Relaxed structures: Zr3S5Te

In a sheet of Zr3S5Te, one S atom in 20 (site 1 of 2) was replaced by P, Br or Sb. All runs used one cell of 36 atoms, in which the atoms and the in-plane lattice relaxed.

A sheet of Zr3S5Te, relaxed in r2SCAN (our DFT code):
36
Lattice="12.9745 0 0 -6.4873 11.2362 0 0 0 16.3318" pbc="T T F"
S 2.115 0 6.528
S 8.602 0 6.528
S -1.057 1.831 6.528
S 5.43 1.831 6.528
S 2.186 3.787 6.528
S 8.674 3.787 6.528
S -1.129 5.618 6.528
S 5.358 5.618 6.528
S -4.301 7.449 6.528
S 2.186 7.449 6.528
S -1.057 9.405 6.528
S 5.43 9.405 6.528
Zr 4.276 0 7.912
Zr 10.763 0 7.912
Zr 1.106 1.915 7.912
Zr 7.593 1.915 7.912
Zr -2.138 3.703 7.912
Zr 4.349 3.703 7.912
Zr 1.032 5.618 7.912
Zr 7.52 5.618 7.912
Zr -2.138 7.533 7.912
Zr 4.349 7.533 7.912
Zr -5.382 9.321 7.912
Zr 1.106 9.321 7.912
S 3.244 1.873 9.334
S 9.731 1.873 9.334
S 0 3.745 9.334
S 6.487 3.745 9.334
S 0 7.491 9.334
S 6.487 7.491 9.334
S -3.244 9.364 9.334
S 3.244 9.364 9.334
Te 0 0 9.832
Te 6.487 0 9.832
Te -3.244 5.618 9.832
Te 3.244 5.618 9.832

A sheet of Zr3S5Te, relaxed in r2SCAN+D3(BJ) (our DFT code):
36
Lattice="12.9205 0 0 -6.4603 11.1895 0 0 0 16.3318" pbc="T T F"
S 2.107 0 6.522
S 8.567 0 6.522
S -1.054 1.825 6.522
S 5.407 1.825 6.522
S 2.177 3.77 6.522
S 8.637 3.77 6.522
S -1.123 5.595 6.522
S 5.337 5.595 6.522
S -4.284 7.42 6.522
S 2.177 7.42 6.522
S -1.054 9.365 6.522
S 5.407 9.365 6.522
Zr 4.259 0 7.912
Zr 10.72 0 7.912
Zr 1.1 1.906 7.912
Zr 7.561 1.906 7.912
Zr -2.13 3.689 7.912
Zr 4.331 3.689 7.912
Zr 1.029 5.595 7.912
Zr 7.49 5.595 7.912
Zr -2.13 7.501 7.912
Zr 4.331 7.501 7.912
Zr -5.36 9.284 7.912
Zr 1.1 9.284 7.912
S 3.23 1.865 9.34
S 9.69 1.865 9.34
S 0 3.73 9.34
S 6.46 3.73 9.34
S 0 7.46 9.34
S 6.46 7.46 9.34
S -3.23 9.325 9.34
S 3.23 9.325 9.34
Te 0 0 9.836
Te 6.46 0 9.836
Te -3.23 5.595 9.836
Te 3.23 5.595 9.836

A sheet of Zr3S5Te, relaxed in HSE06 (VASP):
36
Lattice="12.8996 0 0 -6.4498 11.1714 0 0 0 16.3318" pbc="T T F"
S 2.104 0 6.527
S 8.554 0 6.527
S -1.052 1.822 6.527
S 5.398 1.822 6.527
S 2.173 3.764 6.527
S 8.623 3.764 6.527
S -1.121 5.586 6.527
S 5.329 5.586 6.527
S -4.277 7.408 6.527
S 2.173 7.408 6.527
S -1.052 9.349 6.527
S 5.398 9.349 6.527
Zr 4.251 0 7.913
Zr 10.701 0 7.913
Zr 1.099 1.904 7.913
Zr 7.549 1.904 7.913
Zr -2.126 3.682 7.913
Zr 4.324 3.682 7.913
Zr 1.026 5.586 7.913
Zr 7.476 5.586 7.913
Zr -2.126 7.49 7.913
Zr 4.324 7.49 7.913
Zr -5.35 9.267 7.913
Zr 1.099 9.267 7.913
S 3.225 1.862 9.336
S 9.675 1.862 9.336
S 0 3.724 9.336
S 6.45 3.724 9.336
S 0 7.448 9.336
S 6.45 7.448 9.336
S -3.225 9.309 9.336
S 3.225 9.309 9.336
Te 0 0 9.829
Te 6.45 0 9.829
Te -3.225 5.586 9.829
Te 3.225 5.586 9.829

P substituting for S (site 1 of 2) in a sheet of Zr3S5Te, 1 in 20, relaxed in r2SCAN (our DFT code):
36
Lattice="12.9401 0 0 -6.47 11.2036 0 0 0 16.3318" pbc="T T F"
P 2.102 0 6.444
S 8.575 0 6.527
S 5.425 1.849 6.511
S 11.861 1.829 6.519
S 2.189 3.798 6.524
S 8.655 3.782 6.543
S -1.12 5.592 6.539
S 5.35 5.612 6.539
S 2.185 7.422 6.543
S 8.659 7.406 6.524
S -1.045 9.355 6.511
S 5.391 9.374 6.519
Zr 4.207 0 7.855
Zr 10.738 0 7.904
Zr 1.13 1.874 7.866
Zr 7.568 1.915 7.906
Zr -2.12 3.68 7.932
Zr 4.34 3.683 7.908
Zr 1.023 5.587 7.931
Zr 7.493 5.616 7.931
Zr -2.13 7.521 7.908
Zr 4.35 7.524 7.932
Zr -5.34 9.33 7.866
Zr 1.098 9.289 7.906
S 3.244 1.871 9.34
S -3.226 9.332 9.34
S 9.701 1.861 9.357
S -0.001 3.728 9.36
S 6.468 3.727 9.355
S -0.002 7.477 9.355
S 6.469 7.475 9.36
S 3.23 9.342 9.357
Te 6.462 0 9.831
Te 12.935 0 9.829
Te -3.233 5.608 9.854
Te 3.237 5.595 9.854

P substituting for S (site 1 of 2) in a sheet of Zr3S5Te, 1 in 20, relaxed in PBEsol (our DFT code):
36
Lattice="12.6972 0 0 -6.3486 10.9971 0 0 0 16.3318" pbc="T T F"
P 2.059 0 6.432
S 8.414 0 6.511
S 5.32 1.819 6.493
S 11.64 1.794 6.502
S 2.148 3.723 6.507
S 8.49 3.711 6.526
S -1.096 5.488 6.523
S 5.253 5.509 6.523
S 2.142 7.286 6.526
S 8.496 7.274 6.507
S -1.029 9.178 6.493
S 5.291 9.203 6.502
Zr 4.138 0 7.853
Zr 10.534 0 7.903
Zr 1.106 1.843 7.872
Zr 7.424 1.878 7.906
Zr -2.078 3.61 7.925
Zr 4.258 3.618 7.908
Zr 1.011 5.484 7.93
Zr 7.36 5.513 7.93
Zr -2.09 7.379 7.908
Zr 4.271 7.387 7.925
Zr 1.075 9.119 7.906
Zr -5.243 9.154 7.872
S 3.185 1.834 9.363
S 9.517 1.827 9.378
S 0 3.655 9.383
S 6.347 3.658 9.378
S -0.001 7.339 9.378
S 6.349 7.342 9.383
S -3.163 9.163 9.363
S 3.168 9.17 9.378
Te 6.331 0 9.834
Te 12.69 0 9.838
Te -3.172 5.502 9.858
Te 3.176 5.495 9.858

P substituting for S (site 1 of 2) in a sheet of Zr3S5Te, 1 in 20, relaxed in r2SCAN+D3(BJ) (our DFT code):
36
Lattice="12.8851 0 0 -6.4426 11.1578 0 0 0 16.3318" pbc="T T F"
P 2.093 0 6.439
S 8.539 0 6.521
S 5.402 1.843 6.504
S 11.81 1.823 6.513
S 2.179 3.781 6.518
S 8.616 3.765 6.538
S -1.114 5.568 6.534
S 5.329 5.59 6.534
S 2.174 7.392 6.538
S 8.622 7.377 6.518
S -1.041 9.315 6.504
S 5.367 9.335 6.513
Zr 4.193 0 7.854
Zr 10.693 0 7.905
Zr 1.125 1.865 7.867
Zr 7.536 1.906 7.907
Zr -2.109 3.666 7.931
Zr 4.321 3.669 7.908
Zr 1.023 5.565 7.933
Zr 7.465 5.593 7.933
Zr -2.121 7.489 7.908
Zr 4.333 7.492 7.931
Zr -5.317 9.293 7.867
Zr 1.094 9.252 7.907
S 3.231 1.863 9.346
S -3.212 9.294 9.346
S 9.659 1.854 9.362
S -0.001 3.712 9.366
S 6.44 3.712 9.361
S -0.002 7.446 9.361
S 6.441 7.446 9.366
S 3.216 9.304 9.362
Te 6.431 0 9.834
Te 12.879 0 9.833
Te -3.22 5.585 9.858
Te 3.222 5.572 9.858

P substituting for S (site 1 of 2) in a sheet of Zr3S5Te, 1 in 20, relaxed in HSE06 (VASP):
36
Lattice="12.8587 0 0 -6.4293 11.1375 0 0 0 16.3318" pbc="T T F"
P 2.085 0 6.442
S 8.52 0 6.523
S 5.386 1.839 6.51
S 11.787 1.819 6.517
S 2.174 3.773 6.524
S 8.599 3.758 6.54
S -1.113 5.558 6.539
S 5.316 5.579 6.539
S 2.169 7.38 6.54
S 8.604 7.364 6.524
S -1.043 9.299 6.51
S 5.358 9.318 6.517
Zr 4.179 0 7.858
Zr 10.671 0 7.903
Zr 1.124 1.862 7.872
Zr 7.522 1.905 7.905
Zr -2.103 3.657 7.932
Zr 4.313 3.66 7.911
Zr 1.02 5.554 7.932
Zr 7.45 5.583 7.932
Zr -2.116 7.477 7.911
Zr 4.326 7.48 7.932
Zr 1.093 9.233 7.905
Zr -5.305 9.275 7.872
S 3.225 1.86 9.345
S -3.204 9.278 9.345
S 9.638 1.848 9.356
S 0 3.707 9.362
S 6.429 3.704 9.356
S 0 7.433 9.356
S 6.429 7.431 9.362
S 3.209 9.29 9.356
Te 6.419 0 9.825
Te 12.851 0 9.828
Te -3.213 5.574 9.851
Te 3.216 5.564 9.851

Br substituting for S (site 1 of 2) in a sheet of Zr3S5Te, 1 in 20, relaxed in r2SCAN (our DFT code):
36
Lattice="12.9712 0 0 -6.4856 11.2184 0 0 0 16.3318" pbc="T T F"
Br 2.137 0 6.29
S 8.631 0 6.516
S -1.041 1.845 6.547
S 5.44 1.806 6.546
S 2.168 3.772 6.521
S 8.674 3.77 6.479
S -1.139 5.625 6.504
S 5.347 5.593 6.504
S 2.188 7.448 6.479
S 8.654 7.446 6.521
S -1.046 9.413 6.546
S 5.444 9.373 6.547
Zr 10.76 0 7.935
Zr 7.619 1.925 7.907
Zr 4.341 3.684 7.909
Zr 10.806 3.726 7.9
Zr 1.023 5.646 7.879
Zr 7.508 5.572 7.879
Zr -2.144 7.534 7.909
Zr 4.32 7.492 7.9
Zr 1.134 9.294 7.907
Zr 4.423 0 8.041
Zr 1.029 2.033 7.999
Zr 7.515 9.185 7.999
S 3.22 1.846 9.319
S 9.729 1.881 9.343
S 6.487 3.742 9.339
S 0.001 7.476 9.339
S 3.243 9.338 9.343
S -3.265 9.372 9.319
S -0.021 3.79 9.374
S 6.465 7.429 9.374
Te 0.019 0 9.833
Te 3.237 5.604 9.822
Te 9.722 5.614 9.822
Te 6.542 0 9.884

Br substituting for S (site 1 of 2) in a sheet of Zr3S5Te, 1 in 20, relaxed in PBEsol (our DFT code):
36
Lattice="12.7339 0 0 -6.3669 11.0104 0 0 0 16.3318" pbc="T T F"
Br 2.103 0 6.293
S 8.477 0 6.5
S -1.022 1.811 6.53
S 5.335 1.77 6.533
S 2.128 3.696 6.506
S 8.514 3.697 6.461
S -1.118 5.524 6.486
S 5.249 5.486 6.486
S 2.147 7.313 6.461
S 8.495 7.314 6.506
S -1.032 9.24 6.533
S 5.345 9.199 6.53
Zr 10.567 0 7.933
Zr 7.48 1.886 7.905
Zr 4.262 3.615 7.909
Zr 10.609 3.659 7.897
Zr 1.003 5.54 7.874
Zr 7.37 5.471 7.874
Zr -2.105 7.395 7.909
Zr 4.242 7.351 7.897
Zr 1.113 9.124 7.905
Zr 4.336 0 8.045
Zr 1.014 1.985 7.996
Zr 7.381 9.025 7.996
S 3.16 1.816 9.349
S -3.207 9.195 9.349
S 9.551 1.848 9.363
S -0.021 3.724 9.389
S 6.369 3.675 9.359
S 0.002 7.335 9.359
S 6.346 7.286 9.389
S 3.184 9.163 9.363
Te 0.015 0 9.846
Te 3.176 5.502 9.827
Te 9.543 5.508 9.827
Te 6.432 0 9.89

Br substituting for S (site 1 of 2) in a sheet of Zr3S5Te, 1 in 20, relaxed in r2SCAN+D3(BJ) (our DFT code):
36
Lattice="12.9128 0 0 -6.4564 11.173 0 0 0 16.3318" pbc="T T F"
Br 2.129 0 6.285
S 8.591 0 6.514
S -1.038 1.837 6.537
S 5.412 1.799 6.538
S 2.156 3.756 6.519
S 8.632 3.754 6.475
S -1.132 5.604 6.499
S 5.324 5.569 6.499
S 2.175 7.419 6.475
S 8.612 7.417 6.519
S 5.418 9.336 6.537
S -1.045 9.374 6.538
Zr 10.718 0 7.935
Zr 7.586 1.913 7.907
Zr 4.324 3.669 7.91
Zr 10.756 3.712 7.9
Zr 1.02 5.622 7.884
Zr 7.476 5.551 7.884
Zr -2.132 7.504 7.91
Zr 4.299 7.461 7.9
Zr 1.13 9.259 7.907
Zr 4.4 0 8.04
Zr 1.025 2.021 7.995
Zr 7.481 9.152 7.995
S 3.205 1.839 9.327
S 9.686 1.874 9.35
S 6.457 3.725 9.343
S 0.001 7.448 9.343
S -3.251 9.334 9.327
S 3.23 9.299 9.35
S -0.018 3.772 9.379
S 6.438 7.401 9.379
Te 0.018 0 9.836
Te 3.223 5.583 9.827
Te 9.679 5.59 9.827
Te 6.514 0 9.887

Br substituting for S (site 1 of 2) in a sheet of Zr3S5Te, 1 in 20, relaxed in HSE06 (VASP):
36
Lattice="12.8911 0 0 -6.4456 11.1488 0 0 0 16.3318" pbc="T T F"
Br 2.124 0 6.291
S 8.581 0 6.515
S -1.036 1.835 6.546
S 5.405 1.795 6.543
S 2.152 3.748 6.519
S 8.619 3.745 6.476
S -1.132 5.592 6.502
S 5.314 5.557 6.502
S 2.174 7.404 6.476
S 8.598 7.401 6.519
S 5.41 9.314 6.546
S -1.041 9.354 6.543
Zr 10.699 0 7.94
Zr 7.575 1.91 7.908
Zr 4.317 3.661 7.91
Zr 10.738 3.705 7.902
Zr 7.462 5.536 7.881
Zr 1.016 5.613 7.881
Zr 4.293 7.444 7.902
Zr -2.128 7.488 7.91
Zr 1.129 9.239 7.908
Zr 4.394 0 8.036
Zr 1.025 2.022 7.997
Zr 7.47 9.127 7.997
S 3.201 1.835 9.322
S 9.667 1.87 9.346
S 6.445 3.718 9.341
S -0.001 7.43 9.341
S -3.244 9.313 9.322
S 3.222 9.279 9.346
S -0.021 3.766 9.377
S 6.425 7.382 9.377
Te 0.018 0 9.832
Te 3.215 5.57 9.819
Te 9.661 5.578 9.819
Te 6.5 0 9.882

Sb substituting for S (site 1 of 2) in a sheet of Zr3S5Te, 1 in 20, relaxed in r2SCAN (our DFT code):
36
Lattice="12.9764 0 0 -6.4882 11.2326 0 0 0 16.3318" pbc="T T F"
Sb 2.097 0 5.995
S 8.606 0 6.539
S 5.438 1.845 6.53
S 11.91 1.828 6.546
S 2.188 3.796 6.543
S 8.679 3.787 6.537
S -1.126 5.609 6.541
S 5.363 5.624 6.541
S 2.191 7.446 6.537
S 8.676 7.436 6.543
S -1.05 9.388 6.53
S 5.422 9.405 6.546
Zr 4.29 0 7.936
Zr 10.766 0 7.922
Zr 7.597 1.921 7.915
Zr 4.354 3.701 7.905
Zr 10.839 3.694 7.931
Zr 1.032 5.62 7.928
Zr 7.521 5.612 7.928
Zr -2.134 7.531 7.905
Zr 4.351 7.539 7.931
Zr 1.108 9.312 7.915
Zr 1.097 1.94 7.963
Zr 7.585 9.292 7.963
S 3.248 1.866 9.339
S 6.486 3.738 9.348
S -0.002 7.495 9.348
S -3.241 9.366 9.339
S 9.728 1.873 9.355
S -0.014 3.766 9.369
S 6.475 7.466 9.369
S 3.239 9.36 9.355
Te 6.51 0 9.844
Te 12.975 0 9.85
Te -3.244 5.625 9.846
Te 3.244 5.608 9.846

Sb substituting for S (site 1 of 2) in a sheet of Zr3S5Te, 1 in 20, relaxed in PBEsol (our DFT code):
36
Lattice="12.7225 0 0 -6.3612 11.0151 0 0 0 16.3318" pbc="T T F"
Sb 2.052 0 6.023
S 8.44 0 6.512
S -1.029 1.782 6.529
S 5.312 1.802 6.514
S 2.144 3.702 6.526
S 8.509 3.712 6.505
S -1.1 5.5 6.516
S 5.261 5.515 6.516
S -4.217 7.313 6.526
S 2.148 7.304 6.505
S -1.049 9.213 6.514
S 5.332 9.233 6.529
Zr 10.552 0 7.916
Zr 7.443 1.883 7.901
Zr 4.269 3.633 7.902
Zr 10.629 3.617 7.915
Zr 1.018 5.508 7.915
Zr 7.38 5.507 7.915
Zr -2.092 7.382 7.902
Zr 4.268 7.399 7.915
Zr 1.082 9.132 7.901
Zr 4.205 0 7.963
Zr 1.075 1.903 7.991
Zr 7.436 9.112 7.991
S 3.192 1.843 9.384
S 9.531 1.839 9.37
S -0.016 3.701 9.393
S 6.365 3.667 9.364
S 0.004 7.348 9.364
S 6.345 7.315 9.393
S -3.17 9.173 9.384
S 3.17 9.176 9.37
Te 6.392 0 9.848
Te -3.179 5.506 9.844
Te 3.182 5.509 9.844
Te 12.703 0 9.878

Sb substituting for S (site 1 of 2) in a sheet of Zr3S5Te, 1 in 20, relaxed in r2SCAN+D3(BJ) (our DFT code):
36
Lattice="12.9151 0 0 -6.4576 11.1894 0 0 0 16.3318" pbc="T T F"
Sb 2.08 0 5.995
S 8.567 0 6.53
S 5.407 1.837 6.523
S 11.858 1.819 6.542
S 2.177 3.781 6.539
S 8.639 3.771 6.528
S -1.119 5.587 6.534
S 5.339 5.602 6.534
S 2.181 7.418 6.528
S 8.634 7.408 6.539
S -1.05 9.352 6.523
S 5.401 9.37 6.542
Zr 4.268 0 7.936
Zr 10.716 0 7.923
Zr 7.559 1.913 7.91
Zr 4.332 3.689 7.906
Zr 10.788 3.681 7.929
Zr 1.03 5.598 7.927
Zr 7.488 5.591 7.927
Zr -2.125 7.5 7.906
Zr 4.331 7.508 7.929
Zr 1.102 9.277 7.91
Zr 1.093 1.933 7.971
Zr 7.55 9.256 7.971
S 3.235 1.859 9.348
S -3.222 9.33 9.348
S 9.68 1.865 9.358
S 6.457 3.722 9.352
S -0.014 3.755 9.376
S 6.443 7.434 9.376
S 0 7.468 9.352
S 3.222 9.325 9.358
Te 6.477 0 9.844
Te -3.227 5.601 9.85
Te 3.231 5.589 9.85
Te 12.911 0 9.858

Sb substituting for S (site 1 of 2) in a sheet of Zr3S5Te, 1 in 20, relaxed in HSE06 (VASP):
36
Lattice="12.8954 0 0 -6.4477 11.1625 0 0 0 16.3318" pbc="T T F"
Sb 2.078 0 5.994
S 8.555 0 6.533
S 5.394 1.825 6.532
S 11.846 1.814 6.545
S 2.17 3.766 6.542
S 8.624 3.761 6.529
S -1.117 5.575 6.535
S 5.331 5.588 6.535
S 2.176 7.401 6.529
S 8.618 7.397 6.542
S -1.054 9.337 6.532
S 5.398 9.349 6.545
Zr 10.701 0 7.921
Zr 7.549 1.909 7.911
Zr 4.326 3.678 7.904
Zr 10.772 3.67 7.926
Zr 1.028 5.586 7.925
Zr 7.476 5.576 7.925
Zr -2.122 7.484 7.904
Zr 4.325 7.493 7.926
Zr 1.101 9.254 7.911
Zr 4.262 0 7.958
Zr 1.092 1.929 7.978
Zr 7.54 9.233 7.978
S 6.446 3.713 9.346
S -0.002 7.449 9.346
S 3.23 1.861 9.353
S 9.666 1.861 9.352
S -0.015 3.747 9.371
S 6.433 7.415 9.371
S -3.218 9.302 9.353
S 3.218 9.302 9.352
Te 6.474 0 9.842
Te -3.222 5.587 9.838
Te 3.225 5.576 9.838
Te 12.888 0 9.856
